Relaxed structures: Rb2K2BeAs2

In Rb2K2BeAs2, a fraction x of the As atoms was replaced by P. Every composition used one cell of 7 atoms with 2 of these sites, and the atoms and the lattice relaxed.

Rb2K2BeAs2 (R-3m), relaxed in LDA (VASP):
{"group": "R-3m", "cell": {"a": 5.572, "c": 26.261}, "sites": [["As", "6c", 0, 0, 0.0783], ["Be", "3a", 0, 0, 0], ["K", "6c", 0, 0, 0.3737], ["Rb", "6c", 0, 0, 0.208]]}

Rb2K2BeAs2 (R-3m), relaxed in TM (VASP):
{"group": "R-3m", "cell": {"a": 5.669, "c": 26.78}, "sites": [["As", "6c", 0, 0, 0.0773], ["Be", "3a", 0, 0, 0], ["K", "6c", 0, 0, 0.3708], ["Rb", "6c", 0, 0, 0.2079]]}

Rb2K2BeAs2 (R-3m), relaxed in PBE0 (our DFT code):
{"group": "R-3m", "cell": {"a": 5.767, "c": 26.863}, "sites": [["As", "6c", 0, 0, 0.0772], ["Be", "3a", 0, 0, 0], ["K", "6c", 0, 0, 0.3741], ["Rb", "6c", 0, 0, 0.2086]]}

Rb2K2BeAsP (R3m), relaxed in PBEsol (our DFT code):
{"group": "R3m", "cell": {"a": 5.632, "c": 26.263}, "sites": [["As", "3a", 0, 0, 0.9228], ["Be", "3a", 0, 0, 0.0021], ["K", "3a", 0, 0, 0.3745], ["K", "3a", 0, 0, 0.6258], ["P", "3a", 0, 0, 0.0776], ["Rb", "3a", 0, 0, 0.2072], ["Rb", "3a", 0, 0, 0.7901]]}

Rb2K2BeAsP (R3m), relaxed in LDA (VASP):
{"group": "R3m", "cell": {"a": 5.52, "c": 25.912}, "sites": [["As", "3a", 0, 0, 0.0777], ["Be", "3a", 0, 0, 0.9981], ["K", "3a", 0, 0, 0.3737], ["K", "3a", 0, 0, 0.6257], ["P", "3a", 0, 0, 0.9222], ["Rb", "3a", 0, 0, 0.2094], ["Rb", "3a", 0, 0, 0.7933]]}

Rb2K2BeAsP (R3m), relaxed in TM (VASP):
{"group": "R3m", "cell": {"a": 5.617, "c": 26.41}, "sites": [["As", "3a", 0, 0, 0.0765], ["Be", "3a", 0, 0, 0.998], ["K", "3a", 0, 0, 0.371], ["K", "3a", 0, 0, 0.6285], ["P", "3a", 0, 0, 0.9232], ["Rb", "3a", 0, 0, 0.2093], ["Rb", "3a", 0, 0, 0.7935]]}

Rb2K2BeAsP (R3m), relaxed in PBE0 (our DFT code):
{"group": "R3m", "cell": {"a": 5.709, "c": 26.493}, "sites": [["As", "3a", 0, 0, 0.0763], ["Be", "3a", 0, 0, 0.9978], ["K", "3a", 0, 0, 0.3744], ["K", "3a", 0, 0, 0.6256], ["P", "3a", 0, 0, 0.9231], ["Rb", "3a", 0, 0, 0.21], ["Rb", "3a", 0, 0, 0.7928]]}

Rb2K2BeP2 (R-3m), relaxed in PBEsol (our DFT code):
{"group": "R-3m", "cell": {"a": 5.576, "c": 25.902}, "sites": [["Be", "3a", 0, 0, 0], ["K", "6c", 0, 0, 0.3747], ["P", "6c", 0, 0, 0.0768], ["Rb", "6c", 0, 0, 0.2086]]}

Rb2K2BeP2 (R-3m), relaxed in r2SCAN (our DFT code):
{"group": "R-3m", "cell": {"a": 5.64, "c": 26.165}, "sites": [["Be", "3a", 0, 0, 0], ["K", "6c", 0, 0, 0.3739], ["P", "6c", 0, 0, 0.0759], ["Rb", "6c", 0, 0, 0.2082]]}

Rb2K2BeP2 (R-3m), relaxed in LDA (VASP):
{"group": "R-3m", "cell": {"a": 5.467, "c": 25.561}, "sites": [["Be", "3a", 0, 0, 0], ["K", "6c", 0, 0, 0.3743], ["P", "6c", 0, 0, 0.0771], ["Rb", "6c", 0, 0, 0.2081]]}

Rb2K2BeP2 (R-3m), relaxed in TM (VASP):
{"group": "R-3m", "cell": {"a": 5.563, "c": 26.037}, "sites": [["Be", "3a", 0, 0, 0], ["K", "6c", 0, 0, 0.3717], ["P", "6c", 0, 0, 0.0761], ["Rb", "6c", 0, 0, 0.208]]}

Rb2K2BeP2 (R-3m), relaxed in PBE0 (our DFT code):
{"group": "R-3m", "cell": {"a": 5.649, "c": 26.121}, "sites": [["Be", "3a", 0, 0, 0], ["K", "6c", 0, 0, 0.3747], ["P", "6c", 0, 0, 0.076], ["Rb", "6c", 0, 0, 0.2086]]}
